Relaxed structures: GeSiO4

In GeSiO4, every Si atom was replaced by Ti or Sn. Each began in the structure of GeSiO4, and the atoms and the lattice relaxed within its symmetry.

GeSnO4 (I41md), relaxed in PBE (GPAW):
{"group": "I4_1md", "cell": {"a": 6.601, "c": 6.141}, "sites": [["Ge", "4a", 0, 0, 0.2522], ["O", "8b", 0, 0.3064, 0.2657], ["O", "8b", 0, 0.31, 0.7336], ["Sn", "4a", 0, 0, 0.7492]]}

GeTiO4 (I41md), held on the lattice of GeSiO4, relaxed in PBE (GPAW):
{"group": "I4_1md", "cell": {"a": 6.182, "c": 5.618}, "sites": [["Ge", "4a", 0, 0, 0.2512], ["O", "8b", 0, 0.2998, 0.2562], ["O", "8b", 0, 0.3022, 0.7434], ["Ti", "4a", 0, 0, 0.7497]]}
